Relaxed structures: NbPd

Films of NbPd with (100) faces were cut to different thicknesses. Each has the bulk's composition, and bare surfaces. Indices refer to the conventional cell of the ordered crystal (C2/m). The in-plane lattice was held at the bulk's, and all atoms relaxed.

NbPd (C2/m), relaxed in PBEsol:
{"group": "C2/m", "cell": {"a": 9.218, "b": 2.818, "c": 5.019, "beta": 100.66}, "sites": [["Nb", "4i", 0.1266, 0, 0.3461], ["Pd", "4i", 0.1246, 0.5, 0.8589]]}

NbPd (C2/m), relaxed in r2SCAN+SOC:
{"group": "C2/m", "cell": {"a": 9.248, "b": 2.86, "c": 5.066, "beta": 101.41}, "sites": [["Nb", "4i", 0.1284, 0, 0.3455], ["Pd", "4i", 0.1238, 0.5, 0.8586]]}

The (100) surface of NbPd (C2/m), 4.5 Å film, relaxed in r2SCAN:
4
Lattice="5.0661 0 0 0 2.8602 0 0 0 15.2711" pbc="T T F"
Pd 0.889 1.43 6.549
Nb 3.417 0 6.636
Nb 2.51 1.43 8.635
Pd 5.038 0 8.723

The (100) surface of NbPd (C2/m), 4.5 Å film, relaxed in PBEsol:
4
Lattice="5.0187 0 0 0 2.8185 0 0 0 15.2711" pbc="T T F"
Nb 3.389 0 6.622
Pd 0.882 1.409 6.556
Nb 2.483 1.409 8.649
Pd 4.989 0 8.715

The (100) surface of NbPd (C2/m), 4.5 Å film, relaxed in r2SCAN+SOC:
4
Lattice="5.0657 0 0 0 2.8599 0 0 0 15.2711" pbc="T T F"
Pd 0.89 1.43 6.548
Nb 3.417 0 6.635
Nb 2.509 1.43 8.636
Pd 5.036 0 8.723

The (100) surface of NbPd (C2/m), 9.1 Å film, relaxed in r2SCAN:
8
Lattice="5.0661 0 0 0 2.8602 0 0 0 19.8005" pbc="T T F"
Pd 0.847 1.43 6.534
Nb 3.398 0 6.62
Nb 2.392 1.43 8.719
Pd 5 0 8.778
Pd 1.788 0 11.022
Nb 4.395 1.43 11.082
Nb 3.39 0 13.18
Pd 0.874 1.43 13.267

The (100) surface of NbPd (C2/m), 9.1 Å film, relaxed in PBEsol:
8
Lattice="5.0187 0 0 0 2.8185 0 0 0 19.8005" pbc="T T F"
Pd 0.868 1.409 6.546
Nb 3.399 0 6.609
Nb 2.385 1.409 8.732
Pd 4.966 0 8.773
Pd 1.758 0 11.027
Nb 4.339 1.409 11.069
Nb 3.325 0 13.191
Pd 0.838 1.409 13.255

The (100) surface of NbPd (C2/m), 9.1 Å film, relaxed in r2SCAN+SOC:
8
Lattice="5.0657 0 0 0 2.8599 0 0 0 19.8005" pbc="T T F"
Pd 0.849 1.43 6.533
Nb 3.399 0 6.619
Nb 2.392 1.43 8.72
Pd 5 0 8.777
Pd 1.787 0 11.023
Nb 4.395 1.43 11.081
Nb 3.388 0 13.182
Pd 0.872 1.43 13.267

The (100) surface of NbPd (C2/m), 13.6 Å film, relaxed in r2SCAN:
12
Lattice="5.0661 0 0 0 2.8602 0 0 0 24.33" pbc="T T F"
Pd 0.873 1.43 6.529
Nb 3.422 0 6.618
Nb 2.394 1.43 8.724
Pd 5.008 0 8.766
Pd 1.799 0 11.023
Nb 4.419 1.43 11.043
Nb 3.229 0 13.287
Pd 0.783 1.43 13.307
Nb 0.188 0 15.606
Pd 2.64 1.43 15.564
Nb 4.226 1.43 17.712
Pd 1.709 0 17.801

The (100) surface of NbPd (C2/m), 13.6 Å film, relaxed in PBEsol:
12
Lattice="5.0187 0 0 0 2.8185 0 0 0 24.33" pbc="T T F"
Pd 0.937 1.409 6.539
Nb 3.459 0 6.604
Nb 2.423 1.409 8.74
Pd 5.011 0 8.756
Pd 1.801 0 11.032
Nb 4.393 1.409 11.021
Nb 3.184 0 13.308
Pd 0.757 1.409 13.298
Nb 0.135 0 15.59
Pd 2.565 1.409 15.574
Nb 4.118 1.409 17.726
Pd 1.621 0 17.791

The (100) surface of NbPd (C2/m), 13.6 Å film, relaxed in r2SCAN+SOC:
12
Lattice="5.0657 0 0 0 2.8599 0 0 0 24.33" pbc="T T F"
Pd 0.877 1.43 6.529
Nb 3.426 0 6.617
Nb 2.397 1.43 8.724
Pd 5.01 0 8.765
Pd 1.8 0 11.023
Nb 4.42 1.43 11.041
Nb 3.228 0 13.289
Pd 0.782 1.43 13.307
Nb 0.185 0 15.606
Pd 2.637 1.43 15.564
Nb 4.222 1.43 17.713
Pd 1.705 0 17.801

The (100) surface of NbPd (C2/m), 18.1 Å film, relaxed in r2SCAN:
16
Lattice="5.0661 0 0 0 2.8602 0 0 0 28.8594" pbc="T T F"
Pd 0.826 1.43 6.529
Nb 3.371 0 6.621
Nb 2.363 1.43 8.719
Pd 4.972 0 8.768
Pd 1.781 0 11.015
Nb 4.392 1.43 11.056
Nb 3.244 0 13.282
Pd 0.793 1.43 13.301
Nb 0.199 0 15.577
Pd 2.65 1.43 15.558
Pd 1.662 0 17.844
Nb 4.117 1.43 17.803
Pd 3.537 0 20.091
Nb 1.08 1.43 20.14
Nb 0.072 0 22.239
Pd 2.617 1.43 22.33

The (100) surface of NbPd (C2/m), 18.1 Å film, relaxed in PBEsol:
16
Lattice="5.0187 0 0 0 2.8185 0 0 0 28.8594" pbc="T T F"
Pd 0.922 1.409 6.539
Nb 3.445 0 6.608
Nb 2.431 1.409 8.732
Pd 5.014 0 8.76
Pd 1.822 0 11.022
Nb 4.4 1.409 11.035
Nb 3.232 0 13.306
Pd 0.803 1.409 13.288
Nb 0.179 0 15.553
Pd 2.607 1.409 15.571
Pd 1.589 0 17.837
Nb 4.029 1.409 17.824
Pd 3.415 0 20.099
Nb 0.98 1.409 20.127
Nb 4.984 0 22.251
Pd 2.488 1.409 22.32

The (100) surface of NbPd (C2/m), 18.1 Å film, relaxed in r2SCAN+SOC:
16
Lattice="5.0657 0 0 0 2.8599 0 0 0 28.8594" pbc="T T F"
Pd 0.83 1.43 6.528
Nb 3.375 0 6.619
Nb 2.367 1.43 8.719
Pd 4.975 0 8.766
Pd 1.783 0 11.015
Nb 4.393 1.43 11.054
Nb 3.245 0 13.283
Pd 0.793 1.43 13.3
Nb 0.198 0 15.576
Pd 2.649 1.43 15.559
Pd 1.66 0 17.845
Nb 4.115 1.43 17.805
Pd 3.533 0 20.093
Nb 1.076 1.43 20.14
Nb 0.068 0 22.241
Pd 2.612 1.43 22.331
